CsRbSe (P4/mmm)

This crystal was built from Rb2S (Fm-3m) by replacing S by Se, then making a 2 + 2 superlattice of Rb and Cs (001) planes.

VASP relaxed the cell in PBEsol, with PBE PAW potentials (Se, Rb_sv, Cs_sv), a 450 eV cutoff, Gaussian smearing of 0.02 eV. A copy was also relaxed with the machine-learned potential PET-OMat-S.

Computing times, on virtual CPUs of a shared server
Method | k-points | One run
PBEsol (VASP) | 5×5×2 | 4.3 min on 1 CPU
PET-OMat-S | n/a | under 1 s on 1 CPU
One run is the wall time to compute the 12-atom cell from scratch, at fixed geometry with those k-points, plus any analysis of its bands, orbitals and charges, which differs between methods.

The crystal is tetragonal (P4/mmm). Its primitive cell in fractional coordinates:
a, b, c = 5.744, 5.744, 16.28 Å; α, β, γ = 90°, 90°, 90°
Se 0 0 0.9892
Se 0 0 0.5108
Se 0.5 0.5 0.25
Se 0.5 0.5 0.75
Cs 0 0.5 0.1202
Cs 0.5 0 0.3798
Cs 0.5 0 0.1202
Cs 0 0.5 0.3798
Rb 0 0.5 0.6297
Rb 0.5 0 0.8703
Rb 0.5 0 0.6297
Rb 0 0.5 0.8703

Band gap (eV): PBEsol gives 1.81
Formation energy (eV/atom): PBEsol gives −1.074, PET-OMat-S gives −1.071
Volume per atom (Å³): PBEsol gives 44.76, PET-OMat-S gives 48.02
Bulk modulus (GPa): PET-OMat-S gives 13
Harmonic-mean electron mass (m_e): PBEsol gives 0.319

In PBEsol the gap is nearly direct in this ordered cell; the valence edge is mainly Se p; the conduction edge is mainly Se s, Rb s and Cs s.

At 0 K, PBEsol finds no imaginary vibration at the zone centre.